Relaxed structures: SiO2

One point defect at a time was put into SiO2: O vacancy (site 2 of 2); Si vacancy. The perfect cell has 36 atoms. Its lattice was held, and the atoms relaxed.

A neutral Si vacancy in SiO2 (Fddd), 36-atom cell, spin-polarized, relaxed in PBEsol (VASP):
35
Lattice="-7.1074 0 4.7418 7.1074 0 4.7418 0 7.401 -4.7418" pbc="T T T"
Si -1.441 6.525 -2.26
O 2.144 7.367 -1.856
O -2.737 7.147 -1.398
O -0.578 5.698 -1.14
O 1.212 3.774 -0.655
Si 2.304 2.671 -0.141
Si -2.166 2.795 -0.06
Si 0.088 4.761 0.003
O 3.54 3.499 0.549
O -1.103 3.834 0.627
O 1.622 1.678 0.942
O -2.516 1.545 0.951
O -4.101 5.517 1.242
O 0.8 5.653 1.163
O 5.104 5.514 1.349
O -0.351 0.168 1.846
Si 1.014 0.972 2.272
Si -3.655 6.485 2.46
Si 1.279 6.474 2.492
O -4.167 1.869 3.275
O 5.631 2.179 3.34
O 0.628 2.093 3.37
O 1.73 5.43 3.64
O -3.133 5.58 3.699
O -1.174 3.824 4.24
O 3.57 3.583 4.291
Si -0.002 2.786 4.693
Si -2.469 4.621 4.82
Si 2.381 4.56 4.848
O 1.183 3.626 5.442
O -0.588 1.636 5.677
O -2.449 0.074 6.737
O 2.583 0.061 6.848
Si -1.13 0.97 7.053
O 0.034 0.019 7.702
